Crystal record: Sn3Pb5S2Se4Te2 (I4/mmm)

This crystal was modelled from Ge4SSe2Te (P4/mmm; itself made from GeSe by substitution) by replacing Ge by Sn, then replacing 62.5% of the Sn by Pb in an ordered pattern.

Structure relaxed by r2SCAN in our DFT code. Also run on that structure: TASK (VASP). Relaxed separately: PBEsol (our DFT code) and the machine-learned potential PET-MAD-S 1.6.

Computing times, on virtual CPUs of a shared AMD EPYC server
Method | k-points | One run
r2SCAN (our DFT code) | 5×5×5 | 62 s on 2 CPUs
r2SCAN (GPAW) | 5×5×5 | not given
PBEsol (our DFT code) | 5×5×5 | 82 s on 1 CPU
TASK (VASP) | 5×5×5 | not given
r2SCAN+SOC (our DFT code) | 5×5×5 | 2.9 min on 12 CPUs
HSE06 (our DFT code) | 5×5×5 | 65 s on 16 CPUs
PET-MAD-S 1.6 | n/a | under 1 s on 1 CPU
One run is the wall time to compute the 16-atom cell from scratch, at fixed geometry with those k-points, plus any analysis of its bands, orbitals and charges, which differs between methods.

A machine-learned potential finds that this structure, once disturbed, distorts and gains at least 18 meV per atom. Spin-orbit coupling is left out of the properties listed below, though the crystal holds Pb and Te. The formation energy's elemental references include the S8 molecule. TASK is a meta-GGA for band gaps, whose exchange depends strongly on the kinetic energy density, with LDA correlation. The density of states is a broadened average over interpolated bands, and can be 20% or more from the value at the Fermi level itself.

The crystal is tetragonal, I4/mmm (No. 139), with a = 6.193 Å, c = 24.615 Å. Its sites are S 4d (0, 1/2, 1/4); Sn 4e (0, 0, 0.2503), 2b (0, 0, 1/2); Pb 8g (0, 1/2, 0.1317), 2a (0, 0, 0); Se 4e (0, 0, 0.1296), 4e (0, 0, 0.3742); Te 4c (0, 1/2, 0).

Method | Band gap (eV) | Formation energy (eV/atom) | Volume per atom (Å³) | Density of states within 0.4 eV of E_F (states/eV per atom)
r2SCAN | 0.00 | −0.499 | 29.50 | 0.05
PBEsol | 0.00 | −0.430 | 28.40 | 0.10
PET-MAD-S 1.6 | n/a | −0.514 | 29.60 | n/a
TASK | 0.17 | n/a | n/a | n/a

It has no band gap in r2SCAN.

The polar vibrations of monochalcogenides of Ge, Sn or Pb are sensitive to the pseudopotential, the basis and, with a narrow gap or none, the k-mesh. Under one functional, two programs can differ on them by tens of cm⁻¹, and even on whether the cell is stable, so a difference between methods needn't come from the functional. At 0 K, PBEsol finds it unstable, with imaginary vibration at the zone centre (down to 114i cm⁻¹).